Monoclinic Cs2Tl3IBr4 from first principles

This crystal was modelled from Cs2Tl3I5 (C2/m) by replacing 80% of the I by Br in an ordered pattern.

How was it computed?
VASP relaxed the cell in HSE06, with PBE PAW potentials (Br, I_GW, Cs_sv, Tl_d), a 450 eV cutoff, Gaussian smearing of 0.02 eV, 25% exact exchange screened at 0.2 1/Å, and energies, forces and stresses corrected to twice the k-points along each axis by r2SCAN's change. A copy was also relaxed with r2SCAN (VASP).

Computing times, on virtual CPUs of a shared Intel Xeon server
Method | k-points | One run
HSE06 (VASP) | 3×3×3 | 6.9 min on 16 CPUs
r2SCAN (VASP) | 5×5×5 | 4.1 min on 8 CPUs
One run is the wall time to compute the 10-atom cell from scratch, at fixed geometry with those k-points, plus any analysis of its bands, orbitals and charges, which differs between methods. Semilocal runs correct the energies, forces and stresses of HSE06 (VASP) for a coarse k-mesh, and a single run's time leaves them out.

Spin-orbit coupling is left out of the properties listed below, though the crystal holds I and Tl. The formation energy's elemental references include the Br2 molecule and the I2 molecule. The HSE06 k-mesh is coarse, which can put its gap about 0.1 eV off.

Where are the atoms?
data_Cs2Tl3IBr4
_symmetry_space_group_name_H-M 'Cm'
_symmetry_Int_Tables_number 8
_cell_length_a 17.805
_cell_length_b 4.918
_cell_length_c 12.683
_cell_angle_alpha 90
_cell_angle_beta 125.94
_cell_angle_gamma 90
loop_
_atom_site_label
_atom_site_fract_x
_atom_site_fract_y
_atom_site_fract_z
Br1 0.4974 0 0.5042
Br2 0.7929 0 0.6914
I1 0.2031 0 0.3025
Br3 0.5962 0 0.9174
Br4 0.4085 0 0.0817
Cs1 0.8382 0 0.2299
Cs2 0.1685 0 0.7663
Tl1 0.9964 0 0.9921
Tl2 0.6096 0 0.3766
Tl3 0.3892 0 0.6379

What is known of its stability?
At 0 K, the machine-learned potential PET-MAD-S 1.6+D3(BJ) finds no imaginary vibration in a supercell of 20 atoms. Its HSE06 energy of mixing from Cs2Tl3I5 and Cs2Tl3Br5 in the C2/m structure is +5 meV/atom.

What does the calculation predict?
Property | Method and value
Band gap (eV) | HSE06 gives 3.68, r2SCAN gives 3.10
Formation energy (eV/atom) | HSE06 gives −1.317, r2SCAN gives −1.423
Volume per atom (Å³) | HSE06 gives 44.96, r2SCAN gives 43.45

In HSE06 the gap is indirect.